Monoclinic Sc5N4P from first principles

The starting structure is that of ScN (Fm-3m), with 1/5 of the N replaced by P in one ordered arrangement.

The geometry is from PBE (VASP, 520 eV cutoff) under symmetry constraints. Values from the machine-learned potential PET-OMAD-S follow a separate relaxation.

Computing times, on virtual CPUs of a shared server
Method | k-points | One run
PBE (VASP) | 10×10×10 | 3.1 min on 16 CPUs
SCAN (VASP) | 10×10×10 | 13 min on 16 CPUs
PET-OMAD-S | n/a | under 1 s on 1 CPU
One run is the wall time to compute the 10-atom cell from scratch, at fixed geometry with those k-points, plus any analysis of its bands, orbitals and charges, which differs between methods.

The density of states is a broadened average over interpolated bands, and can be 20% or more from the value at the Fermi level itself. The formation energy's elemental references include orthorhombic P.

The crystal is monoclinic (C2/m). Its primitive cell in POSCAR format:
Sc5N4P
1.0
-3.2416 0 0
1.6208 -5.4715 0
1.6208 -1.4268 7.3411
N P Sc
4 1 5
Direct
0.8104 0.3961 0.2247
0.6012 0.7969 0.4055
0.3988 0.2031 0.5945
0.1896 0.6039 0.7753
0 0 0
0.6042 0.3446 0.8638
0.3958 0.6554 0.1362
0.2102 0.0994 0.321
0 0.5 0.5
0.7898 0.9006 0.679

At 0 K, PET-OMAD-S finds no imaginary vibration in a supercell of 80 atoms.

Method | Formation energy (eV/atom) | Volume per atom (Å³) | Bulk modulus (GPa) | Density of states at E_F (states/eV per atom)
PBE | −1.688 | 13.02 | n/a | 0.10
PET-OMAD-S | −1.845 | 12.49 | 148 | n/a

It has no band gap in PBE, and the states at the Fermi level are mainly Sc d.